Relaxed structures: BaFe2HfO6

In BaFe2HfO6, one Fe atom in 6 (6-fold site) was replaced by Co or Cd. All runs used one cell of 30 atoms, in which the atoms and the lattice relaxed.

BaFe2HfO6 (R3), spin-polarized, relaxed in PBE (VASP):
{"group": "R3", "cell": {"a": 5.495, "c": 14.556}, "sites": [["Ba", "3a", 0, 0, 0.0128], ["Fe", "3a", 0, 0, 0.2524], ["Fe", "3a", 0, 0, 0.7598], ["Hf", "3a", 0, 0, 0.5462], ["O", "9b", 0.0113, 0.6511, 0.4934], ["O", "9b", 0.1448, 0.3525, 0.3162]]}

Co substituting for Fe (6-fold site) in BaFe2HfO6 (R3), 1 in 6, spin-polarized, relaxed in PBE (VASP):
30
Lattice="-2.7395 4.745 0 2.7395 4.745 0 0 0 -14.5626" pbc="T T T"
Ba 0 0 -14.398
Fe 0 6.327 -13.206
O 0.929 4.874 -12.236
O -1.722 6.248 -12.236
O 0.793 7.857 -12.236
Hf 0 3.163 -11.463
Fe 0 0 -10.898
O -0.167 1.671 -9.959
O 1.376 3.764 -9.959
O -1.209 4.054 -9.959
Ba 0 6.327 -9.52
Fe 0 3.163 -8.348
O 0.933 1.71 -7.376
O -1.726 3.082 -7.376
O 0.792 4.698 -7.376
Hf 0 0 -6.596
Fe 0 6.327 -6.04
O -1.356 5.348 -5.104
O 1.526 5.641 -5.104
O -0.169 7.99 -5.104
Ba 0 3.163 -4.639
Co 0 0 -3.494
O 0.777 1.549 -2.502
O -1.787 3.298 -2.502
O 1.01 4.643 -2.502
Hf 0 6.327 -1.768
Fe 0 3.163 -1.206
O -0.169 4.831 -0.257
O 1.38 6.929 -0.257
O -1.211 7.221 -0.257
